Relaxed structures: RhCo5Ni

Films of RhCo5Ni with (11-20) faces were cut to different thicknesses. Each has the bulk's composition, and bare surfaces. The in-plane lattice was held at the bulk's, and all atoms relaxed.

RhCo5Ni (R3m), spin-polarized, relaxed in r2SCAN:
{"group": "R3m", "cell": {"a": 2.531, "c": 42.913}, "sites": [["Co", "3a", 0, 0, 0.0008], ["Co", "3a", 0, 0, 0.1403], ["Co", "3a", 0, 0, 0.2871], ["Co", "3a", 0, 0, 0.5741], ["Co", "3a", 0, 0, 0.7137], ["Ni", "3a", 0, 0, 0.4272], ["Rh", "3a", 0, 0, 0.8568]]}

The (11-20) surface of RhCo5Ni (R3m), 3.8 Å film, spin-polarized, relaxed in PBEsol:
21
Lattice="14.2203 0 0 -0.4435 4.3272 0 0 0 15.5115" pbc="T T F"
Rh 7.959 1.537 6.483
Co 10.235 0.307 6.642
Co 1.907 0.921 6.645
Co -0.19 2.171 6.645
Co 5.709 2.781 6.639
Co 11.882 3.401 6.647
Ni 3.605 4.023 6.62
Co 0.023 0.021 7.756
Co 5.95 0.65 7.756
Co 12.117 1.236 7.756
Ni 3.818 1.86 7.756
Co 9.978 2.47 7.756
Co 1.704 3.056 7.756
Rh 7.741 3.697 7.756
Co 10.235 0.307 8.87
Co 1.907 0.921 8.867
Co -0.19 2.171 8.867
Co 5.709 2.781 8.872
Co 11.882 3.401 8.864
Ni 3.605 4.023 8.892
Rh 7.959 1.537 9.028

The (11-20) surface of RhCo5Ni (R3m), 3.8 Å film, spin-polarized, relaxed in r2SCAN:
21
Lattice="14.3779 0.0046 0 -0.447 4.3614 0 0 0 15.5115" pbc="T T F"
Rh 8.045 1.563 6.429
Co 10.326 0.333 6.642
Co 5.786 2.812 6.619
Ni 3.657 4.046 6.625
Co 1.951 0.888 6.659
Co -0.194 2.183 6.662
Co 12.003 3.449 6.66
Co 6.044 0.659 7.756
Co 12.21 1.314 7.756
Ni 3.894 1.854 7.756
Co 10.007 2.497 7.756
Co 1.786 3.039 7.756
Rh 7.824 3.745 7.756
Co -0.43 4.357 7.756
Co -0.194 2.183 8.85
Co 10.326 0.333 8.869
Co 1.951 0.888 8.853
Co 5.786 2.812 8.893
Co 12.003 3.449 8.852
Ni 3.657 4.046 8.886
Rh 8.045 1.563 9.083

The (11-20) surface of RhCo5Ni (R3m), 5.0 Å film, spin-polarized, relaxed in PBEsol:
28
Lattice="14.2203 0 0 -0.4435 4.3272 0 0 0 16.7673" pbc="T T F"
Rh 7.966 1.54 6.397
Co 10.224 0.262 6.668
Co 1.914 0.951 6.71
Co -0.204 2.153 6.711
Co 5.725 2.818 6.673
Co 11.884 3.371 6.707
Ni 3.602 4.05 6.672
Co 5.967 0.659 7.701
Co 12.098 1.202 7.724
Ni 3.835 1.891 7.703
Co 9.983 2.421 7.691
Co 1.683 3.109 7.724
Rh 7.747 3.702 7.712
Co -0.428 4.325 7.716
Co 1.905 0.945 9.043
Co 11.876 3.366 9.043
Co 10.205 0.257 9.076
Rh 7.969 1.538 9.055
Co -0.206 2.161 9.051
Co 5.745 2.822 9.066
Ni 3.613 4.055 9.064
Co 5.947 0.655 10.095
Co 12.106 1.208 10.06
Ni 3.824 1.886 10.095
Co 10.002 2.426 10.099
Co 1.692 3.115 10.058
Co -0.426 4.317 10.056
Rh 7.744 3.703 10.371

The (11-20) surface of RhCo5Ni (R3m), 5.0 Å film, spin-polarized, relaxed in r2SCAN:
28
Lattice="14.3779 0.0046 0 -0.447 4.3614 0 0 0 16.7673" pbc="T T F"
Rh 8.052 1.541 6.38
Co 10.322 0.27 6.68
Co 1.947 0.956 6.708
Co -0.193 2.21 6.726
Co 5.784 2.84 6.679
Co 12.009 3.371 6.727
Ni 3.656 4.089 6.666
Co 14.372 0.041 7.713
Co 6.041 0.669 7.692
Co 12.252 1.187 7.718
Ni 3.876 1.909 7.683
Co 10.08 2.43 7.681
Co 1.713 3.145 7.701
Rh 7.829 3.724 7.687
Co 12.028 3.368 9.049
Co 10.303 0.249 9.086
Co 1.937 0.964 9.067
Rh 8.052 1.543 9.08
Co 14.148 2.222 9.055
Co 5.818 2.85 9.076
Ni 3.652 4.089 9.084
Co 0.03 0.029 10.041
Co 12.232 1.19 10.041
Co 6.008 0.659 10.088
Ni 3.88 1.909 10.102
Co 10.098 2.451 10.088
Co 1.723 3.136 10.059
Rh 7.829 3.722 10.387

The (11-20) surface of RhCo5Ni (R3m), 6.3 Å film, spin-polarized, relaxed in PBEsol:
35
Lattice="14.2203 0 0 -0.4435 4.3272 0 0 0 18.0231" pbc="T T F"
Rh 7.966 1.54 6.419
Co 10.251 0.307 6.656
Co 1.901 0.931 6.701
Co -0.202 2.163 6.693
Co 5.701 2.778 6.666
Co 11.895 3.39 6.691
Ni 3.595 4.03 6.676
Rh 7.75 3.702 7.649
Co 5.953 0.637 7.737
Ni 3.815 1.872 7.739
Co 9.998 2.466 7.716
Co 1.685 3.078 7.748
Co 0.018 0.004 7.756
Co 12.114 1.223 7.758
Co 10.236 0.291 9.012
Co 1.898 0.943 9.012
Rh 7.965 1.541 9.012
Co -0.194 2.171 9.012
Co 5.723 2.787 9.012
Co 11.868 3.383 9.012
Ni 3.61 4.039 9.012
Co 0.018 0.004 10.267
Co 5.953 0.637 10.286
Co 12.114 1.223 10.265
Ni 3.815 1.872 10.284
Co 9.998 2.466 10.307
Co 1.685 3.078 10.275
Rh 7.75 3.702 10.374
Co 1.901 0.931 11.323
Co -0.202 2.163 11.33
Co 11.895 3.39 11.332
Ni 3.595 4.03 11.347
Co 10.251 0.307 11.367
Co 5.701 2.778 11.357
Rh 7.966 1.54 11.604

The (11-20) surface of RhCo5Ni (R3m), 6.3 Å film, spin-polarized, relaxed in r2SCAN:
35
Lattice="14.3779 0.0046 0 -0.447 4.3614 0 0 0 18.0231" pbc="T T F"
Rh 8.045 1.553 6.394
Co 10.356 0.309 6.655
Co 1.931 0.946 6.691
Co -0.194 2.216 6.707
Co 5.767 2.792 6.653
Co 12.019 3.403 6.708
Ni 3.647 4.055 6.677
Rh 7.827 3.734 7.63
Co 6.021 0.633 7.731
Ni 3.871 1.882 7.741
Co 10.071 2.473 7.714
Co 1.735 3.108 7.742
Co 0.014 0.024 7.763
Co 12.252 1.236 7.755
Co 10.343 0.294 9.012
Co 1.915 0.962 9.012
Rh 8.056 1.551 9.012
Co -0.21 2.213 9.012
Co 5.803 2.802 9.012
Co 12.012 3.412 9.012
Ni 3.653 4.072 9.012
Co 0.014 0.024 10.26
Co 6.021 0.633 10.292
Co 12.252 1.236 10.268
Ni 3.871 1.882 10.282
Co 10.071 2.473 10.309
Co 1.735 3.108 10.281
Rh 7.827 3.734 10.393
Co 1.931 0.946 11.332
Co -0.194 2.216 11.316
Co 12.019 3.403 11.315
Ni 3.647 4.055 11.346
Co 10.356 0.309 11.368
Co 5.767 2.792 11.37
Rh 8.045 1.553 11.629
